Relaxed structures: CaPbMo2O8

One point defect at a time was put into CaPbMo2O8: O vacancy (site 2 of 2); Mo vacancy (site 1 of 2); H interstitial. The perfect cell has 24 atoms. Its lattice was held, and the atoms relaxed.

A neutral O vacancy (site 2 of 2) in CaPbMo2O8 (I-4), 24-atom cell, relaxed in r2SCAN:
23
Lattice="2.6738 2.6738 5.8705 -2.6738 -2.6738 5.8705 5.3476 -5.3476 0" pbc="T T T"
Mo 5.352 -5.291 0.117
O 4.059 -3.408 1.865
O 1.28 -1.896 1.92
Mo 0.011 -2.652 2.916
Mo 5.321 -2.726 2.904
O 0.721 -3.959 3.894
O 6.127 -3.944 3.915
O -0.718 -1.392 3.928
O 4.701 -1.382 3.872
O 1.887 -1.468 4.865
O 3.484 -4.033 5.017
Ca 0.081 -0.03 5.751
Mo 2.669 -2.719 5.865
Ca 5.337 -0.009 5.89
O 1.377 -3.484 6.819
O 6.739 -3.493 6.848
O 3.924 -1.863 6.798
O -1.438 -1.691 6.934
O 1.396 -0.691 7.785
Pb 5.158 -2.871 8.76
Pb 0.038 -2.636 8.799
O 4.534 -4.08 10.871
O 0.845 -1.162 10.891

A neutral O vacancy (site 2 of 2) in CaPbMo2O8 (I-4), 24-atom cell, relaxed in PBEsol:
23
Lattice="2.6624 2.6624 5.8301 -2.6624 -2.6624 5.8301 5.3248 -5.3248 0" pbc="T T T"
Mo 5.314 -5.245 0.176
O 4.014 -3.44 1.822
O 1.278 -1.842 1.904
Mo 0.011 -2.629 2.894
O 4.747 -1.413 3.764
O 0.713 -3.944 3.867
O 6.117 -3.939 3.879
O -0.724 -1.383 3.918
O 1.892 -1.465 4.821
O 3.49 -4.013 4.981
Ca 0.079 -0.022 5.713
Mo 2.664 -2.717 5.835
Ca 5.308 -0.005 5.847
O 1.354 -3.494 6.768
O 6.678 -3.496 6.814
O 3.917 -1.824 6.751
O -1.477 -1.592 6.979
O 1.39 -0.693 7.721
Mo 2.675 -5.432 8.626
Pb 5.085 -2.902 8.672
Pb 0.065 -2.637 8.742
O 4.51 -4.058 10.819
O 0.855 -1.113 10.864

A neutral H interstitial in CaPbMo2O8 (I-4), 24-atom cell, spin-polarized, relaxed in r2SCAN:
25
Lattice="2.6738 2.6738 5.8705 -2.6738 -2.6738 5.8705 5.3476 -5.3476 0" pbc="T T T"
O 1.29 -1.909 1.924
O 3.981 -3.385 1.992
Mo 0.032 -2.66 2.92
Mo 5.098 -2.989 3.3
O 0.792 -3.953 3.882
O 6.347 -4.061 4.048
O -0.701 -1.41 3.951
O 4.411 -1.488 4.24
O 3.804 -3.884 4.738
O 1.84 -1.283 4.903
Mo 2.907 -2.492 5.634
Ca 0.078 -5.308 5.874
Ca 0.039 -0.076 5.897
Mo 2.69 2.627 5.867
O 1.772 -3.525 6.52
O 6.781 -3.519 6.834
O -1.418 -1.894 6.813
O 3.962 -1.801 6.859
H 3.102 -4.221 7.414
O 1.396 -0.696 7.817
O 3.777 -4.68 7.958
Pb 5.272 -2.826 8.824
Pb 0.087 -2.642 8.841
O 4.537 -4.091 10.84
O 0.908 -1.278 10.801

A neutral H interstitial in CaPbMo2O8 (I-4), 24-atom cell, spin-polarized, relaxed in PBEsol:
25
Lattice="2.6624 2.6624 5.8301 -2.6624 -2.6624 5.8301 5.3248 -5.3248 0" pbc="T T T"
O 1.295 -1.88 1.906
O 3.969 -3.393 1.974
Mo 0.033 -2.646 2.895
Mo 5.089 -2.979 3.279
O 0.788 -3.94 3.862
O -0.712 -1.406 3.931
O 6.331 -4.059 4.014
O 4.382 -1.496 4.217
O 3.809 -3.859 4.706
O 1.814 -1.277 4.858
Mo 2.907 -2.459 5.598
Ca 0.09 -5.279 5.839
Mo 2.681 2.61 5.833
Ca 0.035 -0.072 5.852
O 1.789 -3.536 6.486
O 6.748 -3.518 6.8
O -1.404 -1.875 6.775
O 3.95 -1.76 6.832
H 3.037 -4.191 7.345
O 1.387 -0.702 7.751
O 3.738 -4.642 7.909
Pb 5.252 -2.805 8.763
Pb 0.097 -2.64 8.757
O 0.911 -1.283 10.726
O 4.504 -4.084 10.76
